Relaxed structures: YZrCu2Ga2

In YZrCu2Ga2, every Ga atom was replaced by Al, Ge, In or Sn. Each began in the structure of YZrCu2Ga2, and the atoms and the lattice relaxed within its symmetry.

YZrCu2Ga2 (P-6m2), relaxed in SOGGA11 (VASP):
{"group": "P-6m2", "cell": {"a": 4.308, "c": 7.147}, "sites": [["Cu", "2h", "1/3", "2/3", 0.3075], ["Ga", "2i", "2/3", "1/3", 0.2599], ["Y", "1a", 0, 0, 0], ["Zr", "1b", 0, 0, 0.5]]}

YZrCu2Ga2 (P-6m2), relaxed in optB88-vdW (VASP):
{"group": "P-6m2", "cell": {"a": 4.285, "c": 6.785}, "sites": [["Cu", "2h", "1/3", "2/3", 0.2839], ["Ga", "2i", "2/3", "1/3", 0.2778], ["Y", "1a", 0, 0, 0], ["Zr", "1b", 0, 0, 0.5]]}

YZrCu2Ga2 (P-6m2), relaxed in r2SCAN+SOC (our DFT code):
{"group": "P-6m2", "cell": {"a": 4.233, "c": 6.921}, "sites": [["Cu", "2h", "1/3", "2/3", 0.2997], ["Ga", "2i", "2/3", "1/3", 0.2695], ["Y", "1a", 0, 0, 0], ["Zr", "1b", 0, 0, 0.5]]}

YZrCu2Ga2 (P-6m2), relaxed in HSE06 (our DFT code):
{"group": "P-6m2", "cell": {"a": 4.296, "c": 6.802}, "sites": [["Cu", "2h", "1/3", "2/3", 0.2883], ["Ga", "2i", "2/3", "1/3", 0.2824], ["Y", "1a", 0, 0, 0], ["Zr", "1b", 0, 0, 0.5]]}

YZrCu2Ga2 (P-6m2), relaxed in LDA (CP2K):
{"group": "P-6m2", "cell": {"a": 4.175, "c": 6.745}, "sites": [["Cu", "2h", "1/3", "2/3", 0.2992], ["Ga", "2i", "2/3", "1/3", 0.2642], ["Y", "1a", 0, 0, 0], ["Zr", "1b", 0, 0, 0.5]]}

YZrCu2Al2 (P-6m2), relaxed in PBEsol (our DFT code):
{"group": "P-6m2", "cell": {"a": 4.281, "c": 6.789}, "sites": [["Al", "2i", "2/3", "1/3", 0.2763], ["Cu", "2h", "1/3", "2/3", 0.2955], ["Y", "1a", 0, 0, 0], ["Zr", "1b", 0, 0, 0.5]]}

YZrCu2Al2 (P-6m2), relaxed in SOGGA11 (VASP):
{"group": "P-6m2", "cell": {"a": 4.389, "c": 6.994}, "sites": [["Al", "2i", "2/3", "1/3", 0.2855], ["Cu", "2h", "1/3", "2/3", 0.2934], ["Y", "1a", 0, 0, 0], ["Zr", "1b", 0, 0, 0.5]]}

YZrCu2Al2 (P-6m2), relaxed in optB88-vdW (VASP):
{"group": "P-6m2", "cell": {"a": 4.322, "c": 6.845}, "sites": [["Al", "2i", "2/3", "1/3", 0.2789], ["Cu", "2h", "1/3", "2/3", 0.2861], ["Y", "1a", 0, 0, 0], ["Zr", "1b", 0, 0, 0.5]]}

YZrCu2Al2 (P-6m2), relaxed in r2SCAN+SOC (our DFT code):
{"group": "P-6m2", "cell": {"a": 4.301, "c": 6.892}, "sites": [["Al", "2i", "2/3", "1/3", 0.2796], ["Cu", "2h", "1/3", "2/3", 0.2957], ["Y", "1a", 0, 0, 0], ["Zr", "1b", 0, 0, 0.5]]}

YZrCu2Al2 (P-6m2), relaxed in HSE06 (our DFT code):
{"group": "P-6m2", "cell": {"a": 4.34, "c": 6.838}, "sites": [["Al", "2i", "2/3", "1/3", 0.2828], ["Cu", "2h", "1/3", "2/3", 0.2912], ["Y", "1a", 0, 0, 0], ["Zr", "1b", 0, 0, 0.5]]}

YZrCu2Al2 (P-6m2), relaxed in LDA (CP2K):
{"group": "P-6m2", "cell": {"a": 4.234, "c": 6.725}, "sites": [["Al", "2i", "2/3", "1/3", 0.2768], ["Cu", "2h", "1/3", "2/3", 0.2928], ["Y", "1a", 0, 0, 0], ["Zr", "1b", 0, 0, 0.5]]}

YZrCu2Ge2 (P-6m2), relaxed in PBEsol (our DFT code):
{"group": "P-6m2", "cell": {"a": 4.124, "c": 6.996}, "sites": [["Cu", "2h", "1/3", "2/3", 0.305], ["Ge", "2i", "2/3", "1/3", 0.256], ["Y", "1a", 0, 0, 0], ["Zr", "1b", 0, 0, 0.5]]}

YZrCu2Ge2 (P-6m2), relaxed in SOGGA11 (VASP):
{"group": "P-6m2", "cell": {"a": 4.149, "c": 7.685}, "sites": [["Cu", "2h", "1/3", "2/3", 0.3124], ["Ge", "2i", "2/3", "1/3", 0.2508], ["Y", "1a", 0, 0, 0], ["Zr", "1b", 0, 0, 0.5]]}

YZrCu2Ge2 (P-6m2), relaxed in optB88-vdW (VASP):
{"group": "P-6m2", "cell": {"a": 4.17, "c": 7.175}, "sites": [["Cu", "2h", "1/3", "2/3", 0.3082], ["Ge", "2i", "2/3", "1/3", 0.2526], ["Y", "1a", 0, 0, 0], ["Zr", "1b", 0, 0, 0.5]]}

YZrCu2Ge2 (P-6m2), relaxed in r2SCAN+SOC (our DFT code):
{"group": "P-6m2", "cell": {"a": 4.092, "c": 7.372}, "sites": [["Cu", "2h", "1/3", "2/3", 0.3084], ["Ge", "2i", "2/3", "1/3", 0.2538], ["Y", "1a", 0, 0, 0], ["Zr", "1b", 0, 0, 0.5]]}

YZrCu2Ge2 (P-6m2), relaxed in HSE06 (our DFT code):
{"group": "P-6m2", "cell": {"a": 4.136, "c": 7.204}, "sites": [["Cu", "2h", "1/3", "2/3", 0.3059], ["Ge", "2i", "2/3", "1/3", 0.2569], ["Y", "1a", 0, 0, 0], ["Zr", "1b", 0, 0, 0.5]]}

YZrCu2Ge2 (P-6m2), relaxed in LDA (CP2K):
{"group": "P-6m2", "cell": {"a": 4.084, "c": 6.954}, "sites": [["Cu", "2h", "1/3", "2/3", 0.3058], ["Ge", "2i", "2/3", "1/3", 0.2549], ["Y", "1a", 0, 0, 0], ["Zr", "1b", 0, 0, 0.5]]}

YZrCu2In2 (P-6m2), relaxed in PBEsol (our DFT code):
{"group": "P-6m2", "cell": {"a": 4.446, "c": 6.936}, "sites": [["Cu", "2h", "1/3", "2/3", 0.3161], ["In", "2i", "2/3", "1/3", 0.2537], ["Y", "1a", 0, 0, 0], ["Zr", "1b", 0, 0, 0.5]]}

YZrCu2In2 (P-6m2), relaxed in SOGGA11 (VASP):
{"group": "P-6m2", "cell": {"a": 4.559, "c": 7.29}, "sites": [["Cu", "2h", "1/3", "2/3", 0.3217], ["In", "2i", "2/3", "1/3", 0.2516], ["Y", "1a", 0, 0, 0], ["Zr", "1b", 0, 0, 0.5]]}

YZrCu2In2 (P-6m2), relaxed in optB88-vdW (VASP):
{"group": "P-6m2", "cell": {"a": 4.506, "c": 6.996}, "sites": [["Cu", "2h", "1/3", "2/3", 0.3147], ["In", "2i", "2/3", "1/3", 0.2507], ["Y", "1a", 0, 0, 0], ["Zr", "1b", 0, 0, 0.5]]}

YZrCu2In2 (P-6m2), relaxed in r2SCAN+SOC (our DFT code):
{"group": "P-6m2", "cell": {"a": 4.464, "c": 7.089}, "sites": [["Cu", "2h", "1/3", "2/3", 0.3193], ["In", "2i", "2/3", "1/3", 0.2534], ["Y", "1a", 0, 0, 0], ["Zr", "1b", 0, 0, 0.5]]}

YZrCu2In2 (P-6m2), relaxed in HSE06 (our DFT code):
{"group": "P-6m2", "cell": {"a": 4.521, "c": 6.973}, "sites": [["Cu", "2h", "1/3", "2/3", 0.3125], ["In", "2i", "2/3", "1/3", 0.2591], ["Y", "1a", 0, 0, 0], ["Zr", "1b", 0, 0, 0.5]]}

YZrCu2In2 (P-6m2), relaxed in LDA (CP2K):
{"group": "P-6m2", "cell": {"a": 4.403, "c": 6.874}, "sites": [["Cu", "2h", "1/3", "2/3", 0.3161], ["In", "2i", "2/3", "1/3", 0.2505], ["Y", "1a", 0, 0, 0], ["Zr", "1b", 0, 0, 0.5]]}

YZrCu2Sn2 (P-6m2), relaxed in PBEsol (our DFT code):
{"group": "P-6m2", "cell": {"a": 4.381, "c": 7.111}, "sites": [["Cu", "2h", "1/3", "2/3", 0.3197], ["Sn", "2i", "2/3", "1/3", 0.2529], ["Y", "1a", 0, 0, 0], ["Zr", "1b", 0, 0, 0.5]]}

YZrCu2Sn2 (P-6m2), relaxed in SOGGA11 (VASP):
{"group": "P-6m2", "cell": {"a": 4.445, "c": 7.676}, "sites": [["Cu", "2h", "1/3", "2/3", 0.3296], ["Sn", "2i", "2/3", "1/3", 0.2517], ["Y", "1a", 0, 0, 0], ["Zr", "1b", 0, 0, 0.5]]}

YZrCu2Sn2 (P-6m2), relaxed in optB88-vdW (VASP):
{"group": "P-6m2", "cell": {"a": 4.436, "c": 7.219}, "sites": [["Cu", "2h", "1/3", "2/3", 0.3209], ["Sn", "2i", "2/3", "1/3", 0.2513], ["Y", "1a", 0, 0, 0], ["Zr", "1b", 0, 0, 0.5]]}

YZrCu2Sn2 (P-6m2), relaxed in r2SCAN+SOC (our DFT code):
{"group": "P-6m2", "cell": {"a": 4.397, "c": 7.28}, "sites": [["Cu", "2h", "1/3", "2/3", 0.3231], ["Sn", "2i", "2/3", "1/3", 0.2535], ["Y", "1a", 0, 0, 0], ["Zr", "1b", 0, 0, 0.5]]}

YZrCu2Sn2 (P-6m2), relaxed in HSE06 (our DFT code):
{"group": "P-6m2", "cell": {"a": 4.43, "c": 7.174}, "sites": [["Cu", "2h", "1/3", "2/3", 0.3185], ["Sn", "2i", "2/3", "1/3", 0.2546], ["Y", "1a", 0, 0, 0], ["Zr", "1b", 0, 0, 0.5]]}

YZrCu2Sn2 (P-6m2), relaxed in LDA (CP2K):
{"group": "P-6m2", "cell": {"a": 4.334, "c": 7.076}, "sites": [["Cu", "2h", "1/3", "2/3", 0.3208], ["Sn", "2i", "2/3", "1/3", 0.2519], ["Y", "1a", 0, 0, 0], ["Zr", "1b", 0, 0, 0.5]]}

YZrCu2Al2 (P-6m2), held on the lattice of YZrCu2Ga2, relaxed in r2SCAN (our DFT code):
{"group": "P-6m2", "cell": {"a": 4.225, "c": 6.953}, "sites": [["Al", "2i", "2/3", "1/3", 0.2724], ["Cu", "2h", "1/3", "2/3", 0.2994], ["Y", "1a", 0, 0, 0], ["Zr", "1b", 0, 0, 0.5]]}

YZrCu2Al2 (P-6m2), held on the lattice of YZrCu2Ga2, relaxed in PBEsol (our DFT code):
{"group": "P-6m2", "cell": {"a": 4.234, "c": 6.728}, "sites": [["Al", "2i", "2/3", "1/3", 0.2742], ["Cu", "2h", "1/3", "2/3", 0.2939], ["Y", "1a", 0, 0, 0], ["Zr", "1b", 0, 0, 0.5]]}

YZrCu2Al2 (P-6m2), held on the lattice of YZrCu2Ga2, relaxed in SOGGA11 (VASP):
{"group": "P-6m2", "cell": {"a": 4.309, "c": 7.147}, "sites": [["Al", "2i", "2/3", "1/3", 0.2763], ["Cu", "2h", "1/3", "2/3", 0.3002], ["Y", "1a", 0, 0, 0], ["Zr", "1b", 0, 0, 0.5]]}

YZrCu2Al2 (P-6m2), held on the lattice of YZrCu2Ga2, relaxed in optB88-vdW (VASP):
{"group": "P-6m2", "cell": {"a": 4.286, "c": 6.784}, "sites": [["Al", "2i", "2/3", "1/3", 0.2777], ["Cu", "2h", "1/3", "2/3", 0.2843], ["Y", "1a", 0, 0, 0], ["Zr", "1b", 0, 0, 0.5]]}

YZrCu2Al2 (P-6m2), held on the lattice of YZrCu2Ga2, relaxed in r2SCAN+SOC (our DFT code):
{"group": "P-6m2", "cell": {"a": 4.234, "c": 6.918}, "sites": [["Al", "2i", "2/3", "1/3", 0.2757], ["Cu", "2h", "1/3", "2/3", 0.2965], ["Y", "1a", 0, 0, 0], ["Zr", "1b", 0, 0, 0.5]]}

YZrCu2Al2 (P-6m2), held on the lattice of YZrCu2Ga2, relaxed in HSE06 (our DFT code):
{"group": "P-6m2", "cell": {"a": 4.295, "c": 6.803}, "sites": [["Al", "2i", "2/3", "1/3", 0.2811], ["Cu", "2h", "1/3", "2/3", 0.2896], ["Y", "1a", 0, 0, 0], ["Zr", "1b", 0, 0, 0.5]]}

YZrCu2Al2 (P-6m2), held on the lattice of YZrCu2Ga2, relaxed in LDA (CP2K):
{"group": "P-6m2", "cell": {"a": 4.174, "c": 6.747}, "sites": [["Al", "2i", "2/3", "1/3", 0.272], ["Cu", "2h", "1/3", "2/3", 0.2945], ["Y", "1a", 0, 0, 0], ["Zr", "1b", 0, 0, 0.5]]}
